Relaxed structures: YMnFeSi2

Films of YMnFeSi2 with (100) faces were cut to different thicknesses. Each has the bulk's composition, and bare surfaces. The in-plane lattice was held at the bulk's, and all atoms relaxed.

The (100) surface of YMnFeSi2 (I-4m2), 3.8 Å film, spin-polarized, relaxed in PBEsol:
10
Lattice="3.8446 0 0 0 10.0474 0 0 0 14.9223" pbc="T T F"
Si 1.922 9.057 5.967
Mn 0 7.59 6.063
Si 1.922 1.412 6.675
Y 1.922 4.684 6.87
Fe 0 2.375 7.362
Fe 1.922 7.399 7.56
Y 0 9.707 8.053
Si 0 6.436 8.247
Mn 1.922 2.566 8.859
Si 0 4.034 8.955

The (100) surface of YMnFeSi2 (I-4m2), 5.8 Å film, spin-polarized, relaxed in PBEsol:
15
Lattice="3.8446 0 0 0 10.0474 0 0 0 16.8447" pbc="T T F"
Si 1.922 1.238 6.458
Si 1.922 8.842 6.479
Y 1.922 5.007 6.564
Mn 0 7.566 6.582
Fe 0 2.422 6.804
Mn 1.922 2.547 8.422
Si 0 3.923 8.422
Si 0 6.237 8.422
Fe 1.922 7.495 8.422
Y 0 10.028 8.422
Fe 0 2.422 10.041
Y 1.922 5.007 10.28
Mn 0 7.566 10.263
Si 1.922 1.238 10.387
Si 1.922 8.842 10.366

The (100) surface of YMnFeSi2 (I-4m2), 7.7 Å film, spin-polarized, relaxed in PBEsol:
20
Lattice="3.8446 0 0 0 10.0474 0 0 0 18.767" pbc="T T F"
Si 1.922 1.298 6.378
Si 1.922 8.831 6.392
Mn 0 7.516 6.583
Y 1.922 4.929 6.672
Fe 0 2.504 6.795
Y 0 0.018 8.272
Fe 1.922 7.489 8.317
Mn 1.922 2.557 8.377
Si 0 6.251 8.523
Si 0 3.821 8.638
Si 1.922 8.844 10.129
Si 1.922 1.228 10.244
Mn 0 7.58 10.39
Fe 0 2.465 10.45
Y 1.922 5.042 10.495
Fe 1.922 7.528 11.972
Y 0 9.952 12.095
Mn 1.922 2.492 12.184
Si 0 3.808 12.375
Si 0 6.321 12.389
